Relaxed structures: Ge4Si

In Ge4Si, every Si atom was replaced by C or Sn. Each began in the structure of Ge4Si, and the atoms and the lattice relaxed within its symmetry.

Ge4Si (C2/m), relaxed in r2SCAN (our DFT code):
{"group": "C2/m", "cell": {"a": 20.65, "b": 3.977, "c": 5.619, "beta": 105.78}, "sites": [["Ge", "4i", 0.0509, 0.5, 0.4278], ["Ge", "4i", 0.0512, 0, 0.1741], ["Ge", "4i", 0.1508, 0.5, 0.7847], ["Ge", "4i", 0.2489, 0, 0.3716], ["Si", "4i", 0.15, 0, 0.027]]}

Ge4Si (C2/m), relaxed in PBEsol (our DFT code):
{"group": "C2/m", "cell": {"a": 20.641, "b": 3.976, "c": 5.615, "beta": 105.78}, "sites": [["Ge", "4i", 0.0509, 0.5, 0.428], ["Ge", "4i", 0.0512, 0, 0.1742], ["Ge", "4i", 0.1509, 0.5, 0.7851], ["Ge", "4i", 0.2488, 0, 0.3715], ["Si", "4i", 0.15, 0, 0.0271]]}

Ge4Si (C2/m), relaxed in LDA (CP2K):
{"group": "C2/m", "cell": {"a": 20.374, "b": 3.924, "c": 5.541, "beta": 105.78}, "sites": [["Ge", "4i", 0.0508, 0.5, 0.4275], ["Ge", "4i", 0.051, 0, 0.1744], ["Ge", "4i", 0.1508, 0.5, 0.7835], ["Ge", "4i", 0.2489, 0, 0.372], ["Si", "4i", 0.15, 0, 0.0268]]}

Ge4C (C2/m), relaxed in r2SCAN (our DFT code):
{"group": "C2/m", "cell": {"a": 19.206, "b": 3.687, "c": 5.277, "beta": 105.48}, "sites": [["C", "4i", 0.1503, 0, 0.0502], ["Ge", "4i", 0.0576, 0.5, 0.4537], ["Ge", "4i", 0.0597, 0, 0.17], ["Ge", "4i", 0.1557, 0.5, 0.8504], ["Ge", "4i", 0.2416, 0, 0.3463]]}

Ge4C (C2/m), relaxed in LDA (CP2K):
{"group": "C2/m", "cell": {"a": 18.914, "b": 3.626, "c": 5.197, "beta": 105.46}, "sites": [["C", "4i", 0.1503, 0, 0.0506], ["Ge", "4i", 0.0577, 0.5, 0.4541], ["Ge", "4i", 0.0597, 0, 0.17], ["Ge", "4i", 0.1557, 0.5, 0.8509], ["Ge", "4i", 0.2417, 0, 0.3465]]}

Ge4Sn (C2/m), relaxed in r2SCAN (our DFT code):
{"group": "C2/m", "cell": {"a": 21.507, "b": 4.14, "c": 5.866, "beta": 105.72}, "sites": [["Ge", "4i", 0.0465, 0, 0.1765], ["Ge", "4i", 0.0467, 0.5, 0.4143], ["Ge", "4i", 0.1469, 0.5, 0.7418], ["Ge", "4i", 0.2466, 0.5, 0.6139], ["Sn", "4i", 0.1504, 0, 0.0166]]}

Ge4Sn (C2/m), relaxed in PBEsol (our DFT code):
{"group": "C2/m", "cell": {"a": 21.475, "b": 4.138, "c": 5.861, "beta": 105.73}, "sites": [["Ge", "4i", 0.0466, 0, 0.1767], ["Ge", "4i", 0.0466, 0.5, 0.4139], ["Ge", "4i", 0.1467, 0.5, 0.7419], ["Ge", "4i", 0.2465, 0.5, 0.6137], ["Sn", "4i", 0.1505, 0, 0.0171]]}

Ge4Sn (C2/m), relaxed in LDA (CP2K):
{"group": "C2/m", "cell": {"a": 21.156, "b": 4.075, "c": 5.767, "beta": 105.73}, "sites": [["Ge", "4i", 0.0466, 0, 0.1766], ["Ge", "4i", 0.0468, 0.5, 0.4147], ["Ge", "4i", 0.147, 0.5, 0.7435], ["Ge", "4i", 0.2467, 0.5, 0.6142], ["Sn", "4i", 0.1504, 0, 0.017]]}
